Relaxed structures: Pd2In3

In Pd2In3, one In atom in 27 (11-fold site) was replaced by Ga, Ag or Tl. All runs used one cell of 45 atoms, in which the atoms and the lattice relaxed.

Pd2In3 (P-3m1), relaxed in SG4 (VASP) (doubtful: the k-mesh, or the interpolation on it, may be too coarse):
{"group": "P-3m1", "cell": {"a": 4.539, "c": 5.499}, "sites": [["In", "1a", 0, 0, 0], ["In", "2d", "1/3", "2/3", 0.6432], ["Pd", "2d", "1/3", "2/3", 0.1466]]}

Ga substituting for In (11-fold site) in Pd2In3 (P-3m1), 1 in 27, relaxed in r2SCAN (our DFT code) (doubtful: the k-mesh, or the interpolation on it, may be too coarse):
{"group": "R3m", "cell": {"a": 13.68, "c": 16.534}, "sites": [["Ga", "3a", 0, 0, 0.5613], ["In", "3a", 0, 0, 0.2316], ["In", "3a", 0, 0, 0.8943], ["In", "9b", 0.1096, 0.2191, 0.6578], ["In", "9b", 0.1106, 0.2211, 0.3267], ["In", "9b", 0.1109, 0.2218, 0.9923], ["In", "9b", 0.2218, 0.4436, 0.1135], ["In", "9b", 0.2219, 0.4439, 0.444], ["In", "9b", 0.2222, 0.4443, 0.7774], ["In", "18c", 0, 0.3331, 0.8964], ["Pd", "3a", 0, 0, 0.061], ["Pd", "3a", 0, 0, 0.4009], ["Pd", "3a", 0, 0, 0.7205], ["Pd", "9b", 0.1096, 0.2193, 0.4949], ["Pd", "9b", 0.1105, 0.221, 0.1615], ["Pd", "9b", 0.1107, 0.2213, 0.8265], ["Pd", "18c", 0.0001, 0.3337, 0.728]]}

Ga substituting for In (11-fold site) in Pd2In3 (P-3m1), 1 in 27, relaxed in PBEsol (our DFT code) (doubtful: the k-mesh, or the interpolation on it, may be too coarse):
{"group": "R3m", "cell": {"a": 13.6, "c": 16.44}, "sites": [["Ga", "3a", 0, 0, 0.8948], ["In", "3a", 0, 0, 0.2278], ["In", "3a", 0, 0, 0.5652], ["In", "9b", 0.1096, 0.2193, 0.991], ["In", "9b", 0.1106, 0.2212, 0.6598], ["In", "9b", 0.1109, 0.2217, 0.3254], ["In", "9b", 0.2218, 0.4435, 0.4468], ["In", "9b", 0.222, 0.444, 0.7773], ["In", "9b", 0.2221, 0.4443, 0.1107], ["In", "18c", 0.0001, 0.3331, 0.23], ["Pd", "3a", 0, 0, 0.0546], ["Pd", "3a", 0, 0, 0.3949], ["Pd", "3a", 0, 0, 0.7346], ["Pd", "9b", 0.1097, 0.2195, 0.8277], ["Pd", "9b", 0.1105, 0.2209, 0.4943], ["Pd", "9b", 0.1107, 0.2214, 0.1593], ["Pd", "18c", 0.0001, 0.3337, 0.0618]]}

Ga substituting for In (11-fold site) in Pd2In3 (P-3m1), 1 in 27, relaxed in SG4 (VASP) (doubtful: the k-mesh, or the interpolation on it, may be too coarse):
{"group": "R3m", "cell": {"a": 13.598, "c": 16.437}, "sites": [["Ga", "3a", 0, 0, 0.5616], ["In", "3a", 0, 0, 0.232], ["In", "3a", 0, 0, 0.8947], ["In", "9b", 0.1095, 0.219, 0.6574], ["In", "9b", 0.1106, 0.2212, 0.3263], ["In", "9b", 0.1108, 0.2217, 0.9919], ["In", "9b", 0.2218, 0.4436, 0.1135], ["In", "9b", 0.222, 0.4439, 0.444], ["In", "9b", 0.2221, 0.4443, 0.7773], ["In", "18c", 0.0001, 0.333, 0.8969], ["Pd", "3a", 0, 0, 0.062], ["Pd", "3a", 0, 0, 0.4015], ["Pd", "3a", 0, 0, 0.722], ["Pd", "9b", 0.1098, 0.2196, 0.4939], ["Pd", "9b", 0.1105, 0.2209, 0.1606], ["Pd", "9b", 0.1107, 0.2214, 0.8256], ["Pd", "18c", 0.0001, 0.3337, 0.7289]]}

Ga substituting for In (11-fold site) in Pd2In3 (P-3m1), 1 in 27, relaxed in HSE06 (our DFT code) (doubtful: the k-mesh, or the interpolation on it, may be too coarse):
{"group": "R3m", "cell": {"a": 13.7, "c": 16.528}, "sites": [["Ga", "3a", 0, 0, 0.8948], ["In", "3a", 0, 0, 0.2278], ["In", "3a", 0, 0, 0.565], ["In", "9b", 0.1096, 0.2192, 0.991], ["In", "9b", 0.1106, 0.2212, 0.6599], ["In", "9b", 0.1109, 0.2217, 0.3255], ["In", "9b", 0.2219, 0.4437, 0.4469], ["In", "9b", 0.222, 0.444, 0.7772], ["In", "9b", 0.2221, 0.4443, 0.1108], ["In", "18c", 0.0001, 0.333, 0.2299], ["Pd", "3a", 0, 0, 0.0545], ["Pd", "3a", 0, 0, 0.3948], ["Pd", "3a", 0, 0, 0.7347], ["Pd", "9b", 0.1099, 0.2198, 0.8277], ["Pd", "9b", 0.1105, 0.221, 0.4944], ["Pd", "9b", 0.1106, 0.2213, 0.1594], ["Pd", "18c", 0.0001, 0.3337, 0.0618]]}

Ag substituting for In (11-fold site) in Pd2In3 (P-3m1), 1 in 27, relaxed in r2SCAN (our DFT code) (doubtful: the k-mesh, or the interpolation on it, may be too coarse):
{"group": "R3m", "cell": {"a": 13.639, "c": 16.689}, "sites": [["Ag", "3a", 0, 0, 0.8961], ["In", "3a", 0, 0, 0.2318], ["In", "3a", 0, 0, 0.5617], ["In", "9b", 0.1056, 0.2112, 0.9897], ["In", "9b", 0.1087, 0.5543, 0.9927], ["In", "9b", 0.1108, 0.2216, 0.6584], ["In", "9b", 0.217, 0.1085, 0.7839], ["In", "9b", 0.2213, 0.1107, 0.111], ["In", "9b", 0.2218, 0.4435, 0.1087], ["In", "18c", 0.0005, 0.3334, 0.8969], ["Pd", "3a", 0, 0, 0.0668], ["Pd", "3a", 0, 0, 0.3951], ["Pd", "3a", 0, 0, 0.7245], ["Pd", "9b", 0.1058, 0.5529, 0.4929], ["Pd", "9b", 0.1095, 0.5548, 0.16], ["Pd", "9b", 0.1099, 0.5549, 0.8276], ["Pd", "18c", 0.0002, 0.334, 0.3946]]}

Ag substituting for In (11-fold site) in Pd2In3 (P-3m1), 1 in 27, relaxed in PBEsol (our DFT code) (doubtful: the k-mesh, or the interpolation on it, may be too coarse):
{"group": "R3m", "cell": {"a": 13.56, "c": 16.578}, "sites": [["Ag", "3a", 0, 0, 0.8961], ["In", "3a", 0, 0, 0.232], ["In", "3a", 0, 0, 0.562], ["In", "9b", 0.1053, 0.2105, 0.9893], ["In", "9b", 0.1085, 0.5543, 0.9923], ["In", "9b", 0.1107, 0.2214, 0.6582], ["In", "9b", 0.217, 0.1085, 0.7844], ["In", "9b", 0.2214, 0.1107, 0.111], ["In", "9b", 0.2217, 0.4435, 0.1084], ["In", "18c", 0.0005, 0.3335, 0.8972], ["Pd", "3a", 0, 0, 0.0672], ["Pd", "3a", 0, 0, 0.3956], ["Pd", "3a", 0, 0, 0.7253], ["Pd", "9b", 0.1059, 0.553, 0.4924], ["Pd", "9b", 0.1097, 0.5548, 0.1594], ["Pd", "9b", 0.1099, 0.5549, 0.8268], ["Pd", "18c", 0.0004, 0.3328, 0.7286]]}

Ag substituting for In (11-fold site) in Pd2In3 (P-3m1), 1 in 27, relaxed in SG4 (VASP) (doubtful: the k-mesh, or the interpolation on it, may be too coarse):
{"group": "R3m", "cell": {"a": 13.557, "c": 16.579}, "sites": [["Ag", "3a", 0, 0, 0.5628], ["In", "3a", 0, 0, 0.2288], ["In", "3a", 0, 0, 0.8987], ["In", "9b", 0.1053, 0.2106, 0.6559], ["In", "9b", 0.1084, 0.5542, 0.6588], ["In", "9b", 0.1107, 0.2214, 0.3248], ["In", "9b", 0.2172, 0.1086, 0.4512], ["In", "9b", 0.2214, 0.1107, 0.7777], ["In", "9b", 0.2218, 0.4436, 0.7751], ["In", "18c", 0.0007, 0.3336, 0.564], ["Pd", "3a", 0, 0, 0.0624], ["Pd", "3a", 0, 0, 0.3923], ["Pd", "3a", 0, 0, 0.734], ["Pd", "9b", 0.1061, 0.5531, 0.1588], ["Pd", "9b", 0.1099, 0.5549, 0.8258], ["Pd", "9b", 0.1099, 0.555, 0.4931], ["Pd", "18c", 0.0003, 0.3327, 0.3956]]}

Ag substituting for In (11-fold site) in Pd2In3 (P-3m1), 1 in 27, relaxed in HSE06 (our DFT code) (doubtful: the k-mesh, or the interpolation on it, may be too coarse):
{"group": "R3m", "cell": {"a": 13.649, "c": 16.71}, "sites": [["Ag", "3a", 0, 0, 0.5628], ["In", "3a", 0, 0, 0.2281], ["In", "3a", 0, 0, 0.8988], ["In", "9b", 0.1056, 0.2112, 0.6564], ["In", "9b", 0.1085, 0.5542, 0.6594], ["In", "9b", 0.1108, 0.2217, 0.325], ["In", "9b", 0.2167, 0.1084, 0.4509], ["In", "9b", 0.2211, 0.1105, 0.7776], ["In", "9b", 0.2218, 0.4436, 0.7752], ["In", "18c", 0.0006, 0.3335, 0.5636], ["Pd", "3a", 0, 0, 0.0621], ["Pd", "3a", 0, 0, 0.3907], ["Pd", "3a", 0, 0, 0.7343], ["Pd", "9b", 0.1053, 0.5527, 0.1592], ["Pd", "9b", 0.1094, 0.5547, 0.8264], ["Pd", "9b", 0.1098, 0.5549, 0.4941], ["Pd", "18c", 0.0003, 0.3341, 0.0616]]}

Tl substituting for In (11-fold site) in Pd2In3 (P-3m1), 1 in 27, relaxed in r2SCAN (our DFT code) (doubtful: the k-mesh, or the interpolation on it, may be too coarse):
{"group": "R3m", "cell": {"a": 13.711, "c": 16.618}, "sites": [["In", "3a", 0, 0, 0.2296], ["In", "3a", 0, 0, 0.8973], ["In", "9b", 0.108, 0.554, 0.326], ["In", "9b", 0.111, 0.5555, 0.9925], ["In", "9b", 0.111, 0.222, 0.9926], ["In", "9b", 0.2216, 0.1108, 0.7771], ["In", "9b", 0.2219, 0.1109, 0.1116], ["In", "9b", 0.222, 0.111, 0.4442], ["In", "18c", 0.0003, 0.3335, 0.8961], ["Pd", "3a", 0, 0, 0.0617], ["Pd", "3a", 0, 0, 0.3938], ["Pd", "3a", 0, 0, 0.7316], ["Pd", "9b", 0.1075, 0.5538, 0.1599], ["Pd", "9b", 0.1108, 0.5554, 0.4942], ["Pd", "9b", 0.1111, 0.5556, 0.8277], ["Pd", "18c", 0.0002, 0.3329, 0.0612], ["Tl", "3a", 0, 0, 0.5653]]}

Tl substituting for In (11-fold site) in Pd2In3 (P-3m1), 1 in 27, relaxed in PBEsol (our DFT code) (doubtful: the k-mesh, or the interpolation on it, may be too coarse):
{"group": "R3m", "cell": {"a": 13.627, "c": 16.509}, "sites": [["In", "3a", 0, 0, 0.2308], ["In", "3a", 0, 0, 0.5632], ["In", "9b", 0.1084, 0.5542, 0.659], ["In", "9b", 0.111, 0.5555, 0.3255], ["In", "9b", 0.111, 0.2221, 0.3257], ["In", "9b", 0.2217, 0.1108, 0.1105], ["In", "9b", 0.2219, 0.1109, 0.7777], ["In", "9b", 0.2219, 0.111, 0.4449], ["In", "18c", 0.0003, 0.3335, 0.2297], ["Pd", "3a", 0, 0, 0.0652], ["Pd", "3a", 0, 0, 0.3956], ["Pd", "3a", 0, 0, 0.7277], ["Pd", "9b", 0.1079, 0.5539, 0.4928], ["Pd", "9b", 0.1109, 0.5554, 0.827], ["Pd", "9b", 0.1111, 0.5555, 0.1604], ["Pd", "18c", 0.0002, 0.333, 0.3951], ["Tl", "3a", 0, 0, 0.8987]]}

Tl substituting for In (11-fold site) in Pd2In3 (P-3m1), 1 in 27, relaxed in SG4 (VASP) (doubtful: the k-mesh, or the interpolation on it, may be too coarse):
{"group": "R3m", "cell": {"a": 13.627, "c": 16.512}, "sites": [["In", "3a", 0, 0, 0.23], ["In", "3a", 0, 0, 0.8975], ["In", "9b", 0.1085, 0.5542, 0.3256], ["In", "9b", 0.111, 0.5555, 0.9921], ["In", "9b", 0.111, 0.2221, 0.9922], ["In", "9b", 0.2217, 0.1109, 0.7772], ["In", "9b", 0.222, 0.111, 0.4443], ["In", "9b", 0.222, 0.111, 0.1115], ["In", "18c", 0.0003, 0.3335, 0.8965], ["Pd", "3a", 0, 0, 0.0625], ["Pd", "3a", 0, 0, 0.3948], ["Pd", "3a", 0, 0, 0.7319], ["Pd", "9b", 0.1081, 0.554, 0.1591], ["Pd", "9b", 0.1109, 0.5555, 0.4933], ["Pd", "9b", 0.1111, 0.5555, 0.8267], ["Pd", "18c", 0.0002, 0.333, 0.0621], ["Tl", "3a", 0, 0, 0.5654]]}

Tl substituting for In (11-fold site) in Pd2In3 (P-3m1), 1 in 27, relaxed in HSE06 (our DFT code) (doubtful: the k-mesh, or the interpolation on it, may be too coarse):
{"group": "R3m", "cell": {"a": 13.729, "c": 16.606}, "sites": [["In", "3a", 0, 0, 0.2298], ["In", "3a", 0, 0, 0.8973], ["In", "9b", 0.1083, 0.5542, 0.3258], ["In", "9b", 0.111, 0.5555, 0.9923], ["In", "9b", 0.111, 0.222, 0.9924], ["In", "9b", 0.2217, 0.1108, 0.7772], ["In", "9b", 0.2219, 0.1109, 0.1115], ["In", "9b", 0.222, 0.111, 0.4443], ["In", "18c", 0.0003, 0.3335, 0.8963], ["Pd", "3a", 0, 0, 0.0621], ["Pd", "3a", 0, 0, 0.3943], ["Pd", "3a", 0, 0, 0.7317], ["Pd", "9b", 0.1079, 0.5539, 0.1595], ["Pd", "9b", 0.1109, 0.5554, 0.4937], ["Pd", "9b", 0.1111, 0.2222, 0.1605], ["Pd", "18c", 0.0002, 0.333, 0.0616], ["Tl", "3a", 0, 0, 0.5653]]}
